Relaxed structures: Nb2WMo

Biaxial strain was applied to Nb2WMo in the (001) plane. Positive strain is tensile. Indices refer to the conventional cell of the ordered crystal (Pmm2). On the tetragonal axes of the simpler crystal in which Nb and Mo aren't told apart, (001) is of the type {100}. The atoms and the rest of the lattice relaxed, so that the only stress is the imposed one.

Nb2WMo (Pmm2), -1% biaxial strain in the (001) plane, relaxed in PBE (VASP):
{"group": "Pmm2", "cell": {"a": 3.195, "b": 4.521, "c": 9.271}, "sites": [["Mo", "1b", 0, 0.5, 0.2443], ["Mo", "1d", 0.5, 0.5, 0.0054], ["Nb", "1b", 0, 0.5, 0.7559], ["Nb", "1c", 0.5, 0, 0.2488], ["Nb", "1c", 0.5, 0, 0.7515], ["Nb", "1d", 0.5, 0.5, 0.4945], ["W", "1a", 0, 0, 0.0009], ["W", "1a", 0, 0, 0.4987]]}

Nb2WMo (Pmm2), +1% biaxial strain in the (001) plane, relaxed in PBE (VASP):
{"group": "Pmm2", "cell": {"a": 3.26, "b": 4.612, "c": 9.074}, "sites": [["Mo", "1b", 0, 0.5, 0.2443], ["Mo", "1d", 0.5, 0.5, 0.0054], ["Nb", "1b", 0, 0.5, 0.756], ["Nb", "1c", 0.5, 0, 0.2486], ["Nb", "1c", 0.5, 0, 0.7516], ["Nb", "1d", 0.5, 0.5, 0.4944], ["W", "1a", 0, 0, 0.0009], ["W", "1a", 0, 0, 0.4988]]}

Nb2WMo (Pmm2), +2% biaxial strain in the (001) plane, relaxed in PBE (VASP):
{"group": "Pmm2", "cell": {"a": 3.292, "b": 4.658, "c": 8.984}, "sites": [["Mo", "1b", 0, 0.5, 0.2443], ["Mo", "1d", 0.5, 0.5, 0.0053], ["Nb", "1b", 0, 0.5, 0.756], ["Nb", "1c", 0.5, 0, 0.2487], ["Nb", "1c", 0.5, 0, 0.7515], ["Nb", "1d", 0.5, 0.5, 0.4944], ["W", "1a", 0, 0, 0.0008], ["W", "1a", 0, 0, 0.499]]}

Nb2WMo (Pmm2), +2% biaxial strain in the (001) plane, other dimensions held, relaxed in PBE (VASP):
{"group": "Pmm2", "cell": {"a": 3.292, "b": 4.658, "c": 9.168}, "sites": [["Mo", "1b", 0, 0.5, 0.2438], ["Mo", "1d", 0.5, 0.5, 0.0057], ["Nb", "1b", 0, 0.5, 0.7566], ["Nb", "1c", 0.5, 0, 0.2485], ["Nb", "1c", 0.5, 0, 0.7517], ["Nb", "1d", 0.5, 0.5, 0.4939], ["W", "1a", 0, 0, 0.0009], ["W", "1a", 0, 0, 0.4987]]}
